Crystal record: PtPdSi (P63/mmc)

PtPdSi was modelled from PtNiSi (P63/mmc; itself made from Ni2Ge by substitution) by replacing Ni by Pd.

The geometry is from PBE (Quantum ESPRESSO, 45 Ry cutoff) under symmetry constraints. Values from the machine-learned potential SevenNet-l3i5 and optB88-vdW (VASP) follow a separate relaxation.

Computing times, on virtual CPUs of a shared server
Method | k-points | One run
PBE (Quantum ESPRESSO) | 10×10×6 | 1.7 min on 2 CPUs
optB88-vdW (VASP) | 10×10×6 | not given
r2SCAN (GPAW) | 10×10×6 | not given
SevenNet-l3i5 | n/a | under 1 s on 1 CPU
One run is the wall time to compute the 6-atom cell from scratch, at fixed geometry with those k-points, plus any analysis of its bands, orbitals and charges, which differs between methods.

A machine-learned potential finds that this structure, once disturbed, distorts and gains at least 202 meV per atom. The density of states is a broadened average over interpolated bands, and can be 20% or more from the value at the Fermi level itself.

The crystal is hexagonal, P63/mmc (No. 194), with a = 4.178 Å, c = 5.796 Å. Its sites are Si 2c (1/3, 2/3, 1/4); Pd 2d (2/3, 1/3, 1/4); Pt 2a (0, 0, 0).

Property | PBE | SevenNet-l3i5 | optB88-vdW
Formation energy (eV/atom) | −0.390 | −0.455 | −0.322
Volume per atom (Å³) | 14.60 | 14.62 | 14.90
Density of states at E_F (states/eV per atom) | 0.55 | n/a | 0.47

It has no band gap in PBE, and the states at the Fermi level are mainly Pt d and Pd d.

At 0 K, SevenNet-l3i5 finds it unstable against strain.